Relaxed structures: Mg2ScAs2

In Mg2ScAs2, a fraction x of the Mg atoms was replaced by Zn. Every composition used one cell of 15 atoms with 6 of these sites, and the atoms and the lattice relaxed.

Mg2ScAs2 (P-3m1), relaxed in r2SCAN:
{"group": "P-3m1", "cell": {"a": 4.241, "c": 6.67}, "sites": [["As", "2d", "1/3", "2/3", 0.2334], ["Mg", "2d", "1/3", "2/3", 0.6447], ["Sc", "1a", 0, 0, 0]]}

Mg2ScAs2 (P-3m1), relaxed in PBEsol:
{"group": "P-3m1", "cell": {"a": 4.228, "c": 6.594}, "sites": [["As", "2d", "1/3", "2/3", 0.2283], ["Mg", "2d", "1/3", "2/3", 0.6448], ["Sc", "1a", 0, 0, 0]]}

Mg5ZnSc3As6 (R3), relaxed in PBEsol:
{"group": "R3", "cell": {"a": 7.1, "c": 20.882}, "sites": [["As", "3a", 0, 0, 0.0828], ["As", "3a", 0, 0, 0.3812], ["As", "3a", 0, 0, 0.7477], ["As", "9b", 0.001, 0.3288, 0.5914], ["Mg", "3a", 0, 0, 0.2141], ["Mg", "3a", 0, 0, 0.878], ["Mg", "9b", 0.0461, 0.378, 0.1234], ["Sc", "9b", 0.0051, 0.6526, 0.3338], ["Zn", "3a", 0, 0, 0.5503]]}

MgZnScAs2 (P3m1), relaxed in r2SCAN:
{"group": "P3m1", "cell": {"a": 4.091, "c": 6.837}, "sites": [["As", "1b", "1/3", "2/3", 0.2429], ["As", "1c", "2/3", "1/3", 0.7778], ["Mg", "1b", "1/3", "2/3", 0.6289], ["Sc", "1a", 0, 0, 0.9972], ["Zn", "1c", "2/3", "1/3", 0.3533]]}

MgZnScAs2 (P3m1), relaxed in PBEsol:
{"group": "P3m1", "cell": {"a": 4.064, "c": 6.786}, "sites": [["As", "1b", "1/3", "2/3", 0.2382], ["As", "1c", "2/3", "1/3", 0.7823], ["Mg", "1b", "1/3", "2/3", 0.6274], ["Sc", "1a", 0, 0, 0.998], ["Zn", "1c", "2/3", "1/3", 0.3542]]}

MgZn5Sc3As6 (R3), relaxed in PBEsol:
{"group": "R3", "cell": {"a": 7.145, "c": 19.091}, "sites": [["As", "3a", 0, 0, 0.0834], ["As", "3a", 0, 0, 0.4096], ["As", "3a", 0, 0, 0.7493], ["As", "9b", 0.0057, 0.6711, 0.9202], ["Mg", "3a", 0, 0, 0.5451], ["Sc", "9b", 0.0083, 0.3374, 0.6669], ["Zn", "3a", 0, 0, 0.2165], ["Zn", "3a", 0, 0, 0.8827], ["Zn", "9b", 0.0007, 0.6691, 0.4508]]}

Zn2ScAs2 (P-3m1), relaxed in r2SCAN:
{"group": "P-3m1", "cell": {"a": 4.133, "c": 6.394}, "sites": [["As", "2d", "1/3", "2/3", 0.2466], ["Sc", "1a", 0, 0, 0], ["Zn", "2d", "1/3", "2/3", 0.6476]]}

Zn2ScAs2 (P-3m1), relaxed in PBEsol:
{"group": "P-3m1", "cell": {"a": 4.124, "c": 6.275}, "sites": [["As", "2d", "1/3", "2/3", 0.2446], ["Sc", "1a", 0, 0, 0], ["Zn", "2d", "1/3", "2/3", 0.6503]]}
